Relaxed structures: CsLi2Sb

In CsLi2Sb, every Cs atom was replaced by Na, K or Rb. Each began in the structure of CsLi2Sb, and the atoms and the lattice relaxed within its symmetry.

CsLi2Sb (Amm2), relaxed in LDA (Quantum ESPRESSO):
{"group": "Amm2", "cell": {"a": 6.3, "b": 4.681, "c": 8.105}, "sites": [["Cs", "2b", 0.5, 0, 0.0035], ["Li", "2a", 0, 0, 0.0083], ["Li", "2a", 0, 0, 0.3415], ["Sb", "2a", 0, 0, 0.6745]]}

CsLi2Sb (Amm2), relaxed in r2SCAN (VASP):
{"group": "Amm2", "cell": {"a": 6.609, "b": 4.802, "c": 8.326}, "sites": [["Cs", "2a", 0, 0, 0.9862], ["Li", "2b", 0.5, 0, 0.6622], ["Li", "2b", 0.5, 0, 0.9956], ["Sb", "2b", 0.5, 0, 0.3282]]}

CsLi2Sb (Amm2), relaxed in HSE06 (VASP):
{"group": "Amm2", "cell": {"a": 6.597, "b": 4.794, "c": 8.302}, "sites": [["Cs", "2b", 0.5, 0, 0.0066], ["Li", "2a", 0, 0, 0.0071], ["Li", "2a", 0, 0, 0.3405], ["Sb", "2a", 0, 0, 0.6737]]}

CsLi2Sb (Amm2), relaxed in CAM-B3LYP (VASP):
{"group": "Amm2", "cell": {"a": 6.642, "b": 4.777, "c": 8.272}, "sites": [["Cs", "2b", 0.5, 0, 0.0064], ["Li", "2a", 0, 0, 0.0072], ["Li", "2a", 0, 0, 0.3404], ["Sb", "2a", 0, 0, 0.6738]]}

NaLi2Sb (Amm2), relaxed in r2SCAN (VASP):
{"group": "Amm2", "cell": {"a": 5.964, "b": 4.847, "c": 8.398}, "sites": [["Li", "2b", 0.5, 0, 0.5793], ["Li", "2b", 0.5, 0, 0.9127], ["Na", "2a", 0, 0, 0.2343], ["Sb", "2b", 0.5, 0, 0.246]]}

KLi2Sb (Amm2), unstable to distortion according to a learned potential, relaxed in LDA (Quantum ESPRESSO):
{"group": "Amm2", "cell": {"a": 5.845, "b": 4.639, "c": 7.984}, "sites": [["K", "2b", 0.5, 0, 0.9806], ["Li", "2a", 0, 0, 0.0176], ["Li", "2a", 0, 0, 0.348], ["Sb", "2a", 0, 0, 0.6816]]}

KLi2Sb (Amm2), unstable to distortion according to a learned potential, relaxed in r2SCAN (VASP):
{"group": "Amm2", "cell": {"a": 6.079, "b": 4.749, "c": 8.193}, "sites": [["K", "2b", 0.5, 0, 0.9909], ["Li", "2a", 0, 0, 0.0129], ["Li", "2a", 0, 0, 0.3454], ["Sb", "2a", 0, 0, 0.6786]]}

KLi2Sb (Amm2), unstable to distortion according to a learned potential, relaxed in HSE06 (VASP):
{"group": "Amm2", "cell": {"a": 6.106, "b": 4.739, "c": 8.175}, "sites": [["K", "2b", 0.5, 0, 0.9915], ["Li", "2a", 0, 0, 0.0131], ["Li", "2a", 0, 0, 0.3449], ["Sb", "2a", 0, 0, 0.6783]]}

KLi2Sb (Amm2), unstable to distortion according to a learned potential, relaxed in CAM-B3LYP (VASP):
{"group": "Amm2", "cell": {"a": 6.127, "b": 4.749, "c": 8.14}, "sites": [["K", "2b", 0.5, 0, 0.9498], ["Li", "2a", 0, 0, 0.0293], ["Li", "2a", 0, 0, 0.358], ["Sb", "2a", 0, 0, 0.6907]]}

RbLi2Sb (Amm2), unstable to distortion according to a learned potential, relaxed in LDA (Quantum ESPRESSO):
{"group": "Amm2", "cell": {"a": 6.058, "b": 4.656, "c": 8.06}, "sites": [["Li", "2a", 0, 0, 0.0077], ["Li", "2a", 0, 0, 0.3408], ["Rb", "2b", 0.5, 0, 0.005], ["Sb", "2a", 0, 0, 0.6742]]}

RbLi2Sb (Amm2), unstable to distortion according to a learned potential, relaxed in r2SCAN (VASP):
{"group": "Amm2", "cell": {"a": 6.307, "b": 4.773, "c": 8.265}, "sites": [["Li", "2a", 0, 0, 0.0093], ["Li", "2a", 0, 0, 0.3401], ["Rb", "2b", 0.5, 0, 0.0039], ["Sb", "2a", 0, 0, 0.6746]]}

RbLi2Sb (Amm2), unstable to distortion according to a learned potential, relaxed in HSE06 (VASP):
{"group": "Amm2", "cell": {"a": 6.329, "b": 4.763, "c": 8.243}, "sites": [["Li", "2a", 0, 0, 0.0088], ["Li", "2a", 0, 0, 0.3418], ["Rb", "2b", 0.5, 0, 0.0023], ["Sb", "2a", 0, 0, 0.675]]}

RbLi2Sb (Amm2), unstable to distortion according to a learned potential, relaxed in CAM-B3LYP (VASP):
{"group": "Amm2", "cell": {"a": 6.325, "b": 4.74, "c": 8.202}, "sites": [["Li", "2a", 0, 0, 0.009], ["Li", "2a", 0, 0, 0.3419], ["Rb", "2b", 0.5, 0, 0.0018], ["Sb", "2a", 0, 0, 0.6752]]}
